Relaxed structures: SnO2

Shear strain was applied to SnO2 between [110] and [001]. The strain is the decrease of the right angle between them, in hundredths of a radian. Only the atoms relaxed in the strained cells.

SnO2 (Pa-3), relaxed in LDA (VASP):
{"group": "Pa-3", "cell": {"a": 5.078}, "sites": [["O", "8c", 0.1605, 0.6605, 0.8395], ["Sn", "4a", 0, 0, 0]]}

SnO2 (Pa-3), +0.75% shear strain between [110] and [001], relaxed in HSE06 (our DFT code):
{"group": "P-1", "cell": {"a": 5.087, "b": 5.087, "c": 5.087, "alpha": 89.7, "beta": 89.7, "gamma": 90.0}, "sites": [["O", "2i", 0.1605, 0.6607, 0.8392], ["O", "2i", 0.1606, 0.8398, 0.3394], ["O", "2i", 0.3395, 0.3397, 0.3399], ["O", "2i", 0.3397, 0.1608, 0.8397], ["Sn", "1a", 0, 0, 0], ["Sn", "1e", 0.5, 0.5, 0], ["Sn", "1f", 0.5, 0, 0.5], ["Sn", "1g", 0, 0.5, 0.5]]}

SnO2 (Pa-3), +0.75% shear strain between [110] and [001], relaxed in PBEsol (our DFT code):
{"group": "P-1", "cell": {"a": 5.112, "b": 5.112, "c": 5.112, "alpha": 89.7, "beta": 89.7, "gamma": 90.0}, "sites": [["O", "2i", 0.1607, 0.6609, 0.839], ["O", "2i", 0.1608, 0.8397, 0.3392], ["O", "2i", 0.3394, 0.3396, 0.3398], ["O", "2i", 0.3396, 0.161, 0.8395], ["Sn", "1a", 0, 0, 0], ["Sn", "1e", 0.5, 0.5, 0], ["Sn", "1f", 0.5, 0, 0.5], ["Sn", "1g", 0, 0.5, 0.5]]}

SnO2 (Pa-3), +0.75% shear strain between [110] and [001], relaxed in r2SCAN (our DFT code):
{"group": "P-1", "cell": {"a": 5.101, "b": 5.101, "c": 5.101, "alpha": 89.7, "beta": 89.7, "gamma": 90.0}, "sites": [["O", "2i", 0.1603, 0.6605, 0.8393], ["O", "2i", 0.1605, 0.84, 0.3396], ["O", "2i", 0.3397, 0.3399, 0.3401], ["O", "2i", 0.3399, 0.1606, 0.8399], ["Sn", "1a", 0, 0, 0], ["Sn", "1e", 0.5, 0.5, 0], ["Sn", "1f", 0.5, 0, 0.5], ["Sn", "1g", 0, 0.5, 0.5]]}

SnO2 (Pa-3), +0.75% shear strain between [110] and [001], relaxed in LDA (VASP):
{"group": "P-1", "cell": {"a": 5.078, "b": 5.078, "c": 5.078, "alpha": 89.7, "beta": 89.7, "gamma": 90.0}, "sites": [["O", "2i", 0.1605, 0.6607, 0.8391], ["O", "2i", 0.1607, 0.8399, 0.3394], ["O", "2i", 0.3396, 0.3397, 0.34], ["O", "2i", 0.3398, 0.1609, 0.8397], ["Sn", "1a", 0, 0, 0], ["Sn", "1e", 0.5, 0.5, 0], ["Sn", "1f", 0.5, 0, 0.5], ["Sn", "1g", 0, 0.5, 0.5]]}

SnO2 (Pa-3), +0.75% shear strain between [110] and [001], relaxed in HISS (our DFT code):
{"group": "P-1", "cell": {"a": 5.05, "b": 5.05, "c": 5.05, "alpha": 89.7, "beta": 89.7, "gamma": 90.0}, "sites": [["O", "2i", 0.16, 0.6601, 0.8398], ["O", "2i", 0.1601, 0.8404, 0.34], ["O", "2i", 0.3401, 0.3402, 0.3404], ["O", "2i", 0.3403, 0.1602, 0.8402], ["Sn", "1a", 0, 0, 0], ["Sn", "1e", 0.5, 0.5, 0], ["Sn", "1f", 0.5, 0, 0.5], ["Sn", "1g", 0, 0.5, 0.5]]}

SnO2 (Pa-3), +1.5% shear strain between [110] and [001], relaxed in HSE06 (our DFT code):
{"group": "P-1", "cell": {"a": 5.087, "b": 5.087, "c": 5.087, "alpha": 89.39, "beta": 89.39, "gamma": 90.0}, "sites": [["O", "2i", 0.1606, 0.6609, 0.8388], ["O", "2i", 0.1608, 0.8401, 0.3392], ["O", "2i", 0.3395, 0.3398, 0.3402], ["O", "2i", 0.3399, 0.1611, 0.8398], ["Sn", "1a", 0, 0, 0], ["Sn", "1e", 0.5, 0.5, 0], ["Sn", "1f", 0.5, 0, 0.5], ["Sn", "1g", 0, 0.5, 0.5]]}

SnO2 (Pa-3), +1.5% shear strain between [110] and [001], relaxed in PBEsol (our DFT code):
{"group": "P-1", "cell": {"a": 5.113, "b": 5.113, "c": 5.113, "alpha": 89.39, "beta": 89.39, "gamma": 90.0}, "sites": [["O", "2i", 0.1608, 0.6611, 0.8385], ["O", "2i", 0.161, 0.84, 0.339], ["O", "2i", 0.3394, 0.3397, 0.3402], ["O", "2i", 0.3398, 0.1614, 0.8396], ["Sn", "1a", 0, 0, 0], ["Sn", "1e", 0.5, 0.5, 0], ["Sn", "1f", 0.5, 0, 0.5], ["Sn", "1g", 0, 0.5, 0.5]]}

SnO2 (Pa-3), +1.5% shear strain between [110] and [001], relaxed in r2SCAN (our DFT code):
{"group": "P-1", "cell": {"a": 5.101, "b": 5.101, "c": 5.101, "alpha": 89.39, "beta": 89.39, "gamma": 90.0}, "sites": [["O", "2i", 0.1605, 0.6607, 0.839], ["O", "2i", 0.1606, 0.8404, 0.3394], ["O", "2i", 0.3397, 0.3401, 0.3405], ["O", "2i", 0.3401, 0.161, 0.84], ["Sn", "1a", 0, 0, 0], ["Sn", "1e", 0.5, 0.5, 0], ["Sn", "1f", 0.5, 0, 0.5], ["Sn", "1g", 0, 0.5, 0.5]]}

SnO2 (Pa-3), +1.5% shear strain between [110] and [001], relaxed in LDA (VASP):
{"group": "P-1", "cell": {"a": 5.078, "b": 5.078, "c": 5.078, "alpha": 89.39, "beta": 89.39, "gamma": 90.0}, "sites": [["O", "2i", 0.1607, 0.661, 0.8386], ["O", "2i", 0.1609, 0.8403, 0.3392], ["O", "2i", 0.3396, 0.3399, 0.3404], ["O", "2i", 0.34, 0.1613, 0.8398], ["Sn", "1a", 0, 0, 0], ["Sn", "1e", 0.5, 0.5, 0], ["Sn", "1f", 0.5, 0, 0.5], ["Sn", "1g", 0, 0.5, 0.5]]}

SnO2 (Pa-3), +1.5% shear strain between [110] and [001], relaxed in HISS (our DFT code):
{"group": "P-1", "cell": {"a": 5.05, "b": 5.05, "c": 5.05, "alpha": 89.39, "beta": 89.39, "gamma": 90.0}, "sites": [["O", "2i", 0.16, 0.6603, 0.8394], ["O", "2i", 0.1602, 0.8407, 0.3398], ["O", "2i", 0.3401, 0.3403, 0.3407], ["O", "2i", 0.3405, 0.1605, 0.8403], ["Sn", "1a", 0, 0, 0], ["Sn", "1e", 0.5, 0.5, 0], ["Sn", "1f", 0.5, 0, 0.5], ["Sn", "1g", 0, 0.5, 0.5]]}

SnO2 (Pa-3), +2.25% shear strain between [110] and [001], relaxed in LDA (VASP):
{"group": "P-1", "cell": {"a": 5.078, "b": 5.078, "c": 5.078, "alpha": 89.09, "beta": 89.09, "gamma": 90.0}, "sites": [["O", "2i", 0.1608, 0.6613, 0.8382], ["O", "2i", 0.1611, 0.8406, 0.339], ["O", "2i", 0.3395, 0.3401, 0.3408], ["O", "2i", 0.3402, 0.1617, 0.8399], ["Sn", "1a", 0, 0, 0], ["Sn", "1e", 0.5, 0.5, 0], ["Sn", "1f", 0.5, 0, 0.5], ["Sn", "1g", 0, 0.5, 0.5]]}

SnO2 (Pa-3), +2.25% shear strain between [110] and [001], relaxed in HISS (our DFT code):
{"group": "P-1", "cell": {"a": 5.05, "b": 5.05, "c": 5.05, "alpha": 89.09, "beta": 89.09, "gamma": 90.0}, "sites": [["O", "2i", 0.1602, 0.6605, 0.8391], ["O", "2i", 0.1604, 0.8409, 0.3396], ["O", "2i", 0.34, 0.3404, 0.3411], ["O", "2i", 0.3407, 0.1609, 0.8404], ["Sn", "1a", 0, 0, 0], ["Sn", "1e", 0.5, 0.5, 0], ["Sn", "1f", 0.5, 0, 0.5], ["Sn", "1g", 0, 0.5, 0.5]]}
